Relaxed structures: Ti5Si4

In Ti5Si4, one Ti atom in 20 (14-fold site) was replaced by Zr or Hf. All runs used one cell of 36 atoms, in which the atoms and the lattice relaxed.

Zr substituting for Ti (14-fold site) in Ti5Si4 (P41212), 1 in 20, relaxed in r2SCAN:
{"group": "C2", "cell": {"a": 9.503, "b": 9.5, "c": 12.206, "beta": 90.11}, "sites": [["Si", "4c", 0.0311, 0.3261, 0.8266], ["Si", "4c", 0.0316, 0.6741, 0.6711], ["Si", "4c", 0.1275, 0.173, 0.6863], ["Si", "4c", 0.1315, 0.8269, 0.808], ["Si", "4c", 0.1726, 0.3728, 0.4377], ["Si", "4c", 0.1742, 0.9684, 0.4223], ["Si", "4c", 0.1754, 0.6223, 0.0641], ["Si", "4c", 0.1755, 0.0357, 0.0797], ["Ti", "2b", 0, 0.1714, 0.5], ["Ti", "4c", 0.0721, 0.5764, 0.8707], ["Ti", "4c", 0.0726, 0.4232, 0.6281], ["Ti", "4c", 0.0766, 0.0732, 0.8765], ["Ti", "4c", 0.0769, 0.9276, 0.62], ["Ti", "4c", 0.1702, 0.1747, 0.2841], ["Ti", "4c", 0.1705, 0.5006, 0.2518], ["Ti", "4c", 0.1724, 0.8253, 0.2187], ["Ti", "4c", 0.1741, 0.3282, 0.0318], ["Ti", "4c", 0.1749, 0.6717, 0.4678], ["Zr", "2a", 0, 0.8287, 0]]}

Zr substituting for Ti (14-fold site) in Ti5Si4 (P41212), 1 in 20, relaxed in PBEsol:
{"group": "C2", "cell": {"a": 9.441, "b": 9.435, "c": 12.131, "beta": 90.11}, "sites": [["Si", "4c", 0.0313, 0.3264, 0.827], ["Si", "4c", 0.0319, 0.6739, 0.6709], ["Si", "4c", 0.1292, 0.1725, 0.6858], ["Si", "4c", 0.1333, 0.8274, 0.8085], ["Si", "4c", 0.1721, 0.3711, 0.4371], ["Si", "4c", 0.1739, 0.968, 0.422], ["Si", "4c", 0.1751, 0.6237, 0.0647], ["Si", "4c", 0.1753, 0.0363, 0.0801], ["Ti", "2b", 0, 0.1704, 0.5], ["Ti", "4c", 0.072, 0.577, 0.871], ["Ti", "4c", 0.0728, 0.4229, 0.6281], ["Ti", "4c", 0.0767, 0.0731, 0.8765], ["Ti", "4c", 0.0772, 0.9274, 0.62], ["Ti", "4c", 0.1695, 0.5006, 0.2519], ["Ti", "4c", 0.1695, 0.1739, 0.2837], ["Ti", "4c", 0.1717, 0.826, 0.219], ["Ti", "4c", 0.1737, 0.3289, 0.0313], ["Ti", "4c", 0.1742, 0.6709, 0.4683], ["Zr", "2a", 0, 0.8296, 0]]}

Hf substituting for Ti (14-fold site) in Ti5Si4 (P41212), 1 in 20, relaxed in r2SCAN:
{"group": "C2", "cell": {"a": 9.49, "b": 9.492, "c": 12.195, "beta": 90.09}, "sites": [["Hf", "2a", 0, 0.8286, 0], ["Si", "4c", 0.0313, 0.3261, 0.8267], ["Si", "4c", 0.0316, 0.6742, 0.6714], ["Si", "4c", 0.1276, 0.1731, 0.6863], ["Si", "4c", 0.1308, 0.827, 0.8092], ["Si", "4c", 0.1727, 0.3727, 0.4375], ["Si", "4c", 0.1742, 0.9685, 0.4224], ["Si", "4c", 0.1748, 0.6233, 0.064], ["Si", "4c", 0.1749, 0.0345, 0.079], ["Ti", "2b", 0, 0.1714, 0.5], ["Ti", "4c", 0.0725, 0.5763, 0.8708], ["Ti", "4c", 0.0726, 0.4233, 0.6281], ["Ti", "4c", 0.0768, 0.0733, 0.8766], ["Ti", "4c", 0.0769, 0.9277, 0.6205], ["Ti", "4c", 0.1704, 0.1746, 0.2836], ["Ti", "4c", 0.1706, 0.5005, 0.2515], ["Ti", "4c", 0.172, 0.8253, 0.2185], ["Ti", "4c", 0.1741, 0.3281, 0.0319], ["Ti", "4c", 0.1748, 0.6717, 0.4679]]}

Hf substituting for Ti (14-fold site) in Ti5Si4 (P41212), 1 in 20, relaxed in PBEsol:
{"group": "C2", "cell": {"a": 9.43, "b": 9.428, "c": 12.121, "beta": 90.09}, "sites": [["Hf", "2a", 0, 0.8295, 0], ["Si", "4c", 0.0315, 0.3264, 0.8271], ["Si", "4c", 0.0319, 0.6739, 0.6711], ["Si", "4c", 0.1293, 0.1726, 0.6858], ["Si", "4c", 0.1327, 0.8275, 0.8095], ["Si", "4c", 0.1722, 0.371, 0.437], ["Si", "4c", 0.1739, 0.9681, 0.4221], ["Si", "4c", 0.1746, 0.6246, 0.0646], ["Si", "4c", 0.1748, 0.0352, 0.0794], ["Ti", "2b", 0, 0.1704, 0.5], ["Ti", "4c", 0.0724, 0.5769, 0.871], ["Ti", "4c", 0.0728, 0.423, 0.6281], ["Ti", "4c", 0.077, 0.0733, 0.8766], ["Ti", "4c", 0.0772, 0.9275, 0.6205], ["Ti", "4c", 0.1696, 0.5005, 0.2516], ["Ti", "4c", 0.1697, 0.1738, 0.2832], ["Ti", "4c", 0.1713, 0.8261, 0.2188], ["Ti", "4c", 0.1736, 0.3288, 0.0314], ["Ti", "4c", 0.1741, 0.6709, 0.4683]]}
